Relaxed structures: SrRh6As4

In SrRh6As4, one As atom in 12 (9-fold site) was replaced by Ge or Bi. All runs used one cell of 33 atoms, in which the atoms and the lattice relaxed.

SrRh6As4 (P-6m2), relaxed in r2SCAN+SOC:
{"group": "P-6m2", "cell": {"a": 7.243, "c": 3.836}, "sites": [["As", "1e", "2/3", "1/3", 0], ["As", "3k", 0.1907, 0.3813, 0.5], ["Rh", "3j", 0.0693, 0.5347, 0], ["Rh", "3k", 0.4043, 0.2022, 0.5], ["Sr", "1a", 0, 0, 0]]}

SrRh6As4 (P-6m2), relaxed in HSE12s:
{"group": "P-6m2", "cell": {"a": 7.18, "c": 3.791}, "sites": [["As", "1c", "1/3", "2/3", 0], ["As", "3k", 0.3837, 0.1918, 0.5], ["Rh", "3j", 0.5339, 0.0678, 0], ["Rh", "3k", 0.2018, 0.4036, 0.5], ["Sr", "1a", 0, 0, 0]]}

SrRh6As4 (P-6m2), relaxed in HSE06:
{"group": "P-6m2", "cell": {"a": 7.2, "c": 3.806}, "sites": [["As", "1c", "1/3", "2/3", 0], ["As", "3k", 0.3833, 0.1916, 0.5], ["Rh", "3j", 0.5342, 0.0684, 0], ["Rh", "3k", 0.202, 0.4039, 0.5], ["Sr", "1a", 0, 0, 0]]}

Ge substituting for As (9-fold site) in SrRh6As4 (P-6m2), 1 in 12, relaxed in r2SCAN:
{"group": "R32", "cell": {"a": 12.543, "c": 11.495}, "sites": [["As", "6c", 0, 0, 0.1674], ["As", "9d", 0, 0.4756, 0], ["As", "18f", 0.0002, 0.476, 0.3333], ["Ge", "3b", 0, 0, 0.5], ["Rh", "9d", 0, 0.869, 0], ["Rh", "9e", 0, 0.203, 0.5], ["Rh", "18f", 0.0001, 0.8688, 0.3332], ["Rh", "18f", 0.0007, 0.2014, 0.8333], ["Sr", "9e", 0, 0.667, 0.5]]}

Ge substituting for As (9-fold site) in SrRh6As4 (P-6m2), 1 in 12, relaxed in PBEsol:
{"group": "R32", "cell": {"a": 12.45, "c": 11.442}, "sites": [["As", "6c", 0, 0, 0.3327], ["As", "9e", 0, 0.4751, 0.5], ["As", "18f", 0.0002, 0.4755, 0.8332], ["Ge", "3a", 0, 0, 0], ["Rh", "9d", 0, 0.2031, 0], ["Rh", "9e", 0, 0.8691, 0.5], ["Rh", "18f", 0.0001, 0.8689, 0.833], ["Rh", "18f", 0.0007, 0.2014, 0.3334], ["Sr", "9d", 0, 0.667, 0]]}

Ge substituting for As (9-fold site) in SrRh6As4 (P-6m2), 1 in 12, relaxed in r2SCAN+SOC:
{"group": "R32", "cell": {"a": 12.543, "c": 11.496}, "sites": [["As", "6c", 0, 0, 0.1674], ["As", "9d", 0, 0.4757, 0], ["As", "18f", 0.0002, 0.476, 0.3333], ["Ge", "3b", 0, 0, 0.5], ["Rh", "9d", 0, 0.869, 0], ["Rh", "9e", 0, 0.203, 0.5], ["Rh", "18f", 0.0001, 0.8689, 0.3332], ["Rh", "18f", 0.0007, 0.2014, 0.8333], ["Sr", "9e", 0, 0.667, 0.5]]}

Ge substituting for As (9-fold site) in SrRh6As4 (P-6m2), 1 in 12, relaxed in HSE12s:
{"group": "R32", "cell": {"a": 12.446, "c": 11.35}, "sites": [["As", "6c", 0, 0, 0.3324], ["As", "9e", 0, 0.4745, 0.5], ["As", "18f", 0.0001, 0.4747, 0.8332], ["Ge", "3a", 0, 0, 0], ["Rh", "9d", 0, 0.2026, 0], ["Rh", "9e", 0, 0.8688, 0.5], ["Rh", "18f", 0, 0.8682, 0.1671], ["Rh", "18f", 0.0006, 0.2007, 0.3333], ["Sr", "9d", 0, 0.6669, 0]]}

Ge substituting for As (9-fold site) in SrRh6As4 (P-6m2), 1 in 12, relaxed in HSE06:
{"group": "R32", "cell": {"a": 12.478, "c": 11.397}, "sites": [["As", "6c", 0, 0, 0.3324], ["As", "9e", 0, 0.4747, 0.5], ["As", "18f", 0.0001, 0.4749, 0.8332], ["Ge", "3a", 0, 0, 0], ["Rh", "9d", 0, 0.2029, 0], ["Rh", "9e", 0, 0.8689, 0.5], ["Rh", "18f", 0, 0.8684, 0.167], ["Rh", "18f", 0.0007, 0.201, 0.3333], ["Sr", "9d", 0, 0.6669, 0]]}

Bi substituting for As (9-fold site) in SrRh6As4 (P-6m2), 1 in 12, relaxed in r2SCAN:
{"group": "R32", "cell": {"a": 12.657, "c": 11.58}, "sites": [["As", "6c", 0, 0, 0.3358], ["As", "9e", 0, 0.4749, 0.5], ["As", "18f", 0.0008, 0.477, 0.1649], ["Bi", "3a", 0, 0, 0], ["Rh", "9d", 0, 0.2112, 0], ["Rh", "9e", 0, 0.8695, 0.5], ["Rh", "18f", 0.0006, 0.8644, 0.822], ["Rh", "18f", 0.0028, 0.2028, 0.3368], ["Sr", "9d", 0, 0.6707, 0]]}

Bi substituting for As (9-fold site) in SrRh6As4 (P-6m2), 1 in 12, relaxed in PBEsol:
{"group": "R32", "cell": {"a": 12.559, "c": 11.529}, "sites": [["As", "6c", 0, 0, 0.3359], ["As", "9e", 0, 0.4743, 0.5], ["As", "18f", 0.0006, 0.4763, 0.165], ["Bi", "3a", 0, 0, 0], ["Rh", "9d", 0, 0.2109, 0], ["Rh", "9e", 0, 0.8694, 0.5], ["Rh", "18f", 0.0005, 0.8646, 0.822], ["Rh", "18f", 0.0025, 0.2027, 0.3366], ["Sr", "9d", 0, 0.6707, 0]]}

Bi substituting for As (9-fold site) in SrRh6As4 (P-6m2), 1 in 12, relaxed in r2SCAN+SOC:
{"group": "R32", "cell": {"a": 12.656, "c": 11.584}, "sites": [["As", "6c", 0, 0, 0.1642], ["As", "9d", 0, 0.475, 0], ["As", "18f", 0.0007, 0.477, 0.6649], ["Bi", "3b", 0, 0, 0.5], ["Rh", "9d", 0, 0.8695, 0], ["Rh", "9e", 0, 0.2112, 0.5], ["Rh", "18f", 0.0006, 0.8644, 0.322], ["Rh", "18f", 0.0028, 0.2029, 0.8368], ["Sr", "9e", 0, 0.6707, 0.5]]}

Bi substituting for As (9-fold site) in SrRh6As4 (P-6m2), 1 in 12, relaxed in HSE12s:
{"group": "R32", "cell": {"a": 12.561, "c": 11.42}, "sites": [["As", "6c", 0, 0, 0.1648], ["As", "9d", 0, 0.4739, 0], ["As", "18f", 0.0009, 0.4757, 0.665], ["Bi", "3b", 0, 0, 0.5], ["Rh", "9d", 0, 0.8694, 0], ["Rh", "9e", 0, 0.2103, 0.5], ["Rh", "18f", 0.0004, 0.8638, 0.3225], ["Rh", "18f", 0.0026, 0.202, 0.837], ["Sr", "9e", 0, 0.6703, 0.5]]}

Bi substituting for As (9-fold site) in SrRh6As4 (P-6m2), 1 in 12, relaxed in HSE06:
{"group": "R32", "cell": {"a": 12.591, "c": 11.474}, "sites": [["As", "6c", 0, 0, 0.1647], ["As", "9d", 0, 0.4741, 0], ["As", "18f", 0.0008, 0.4758, 0.665], ["Bi", "3b", 0, 0, 0.5], ["Rh", "9d", 0, 0.8695, 0], ["Rh", "9e", 0, 0.2105, 0.5], ["Rh", "18f", 0.0005, 0.8641, 0.3224], ["Rh", "18f", 0.0026, 0.2023, 0.8372], ["Sr", "9e", 0, 0.6704, 0.5]]}
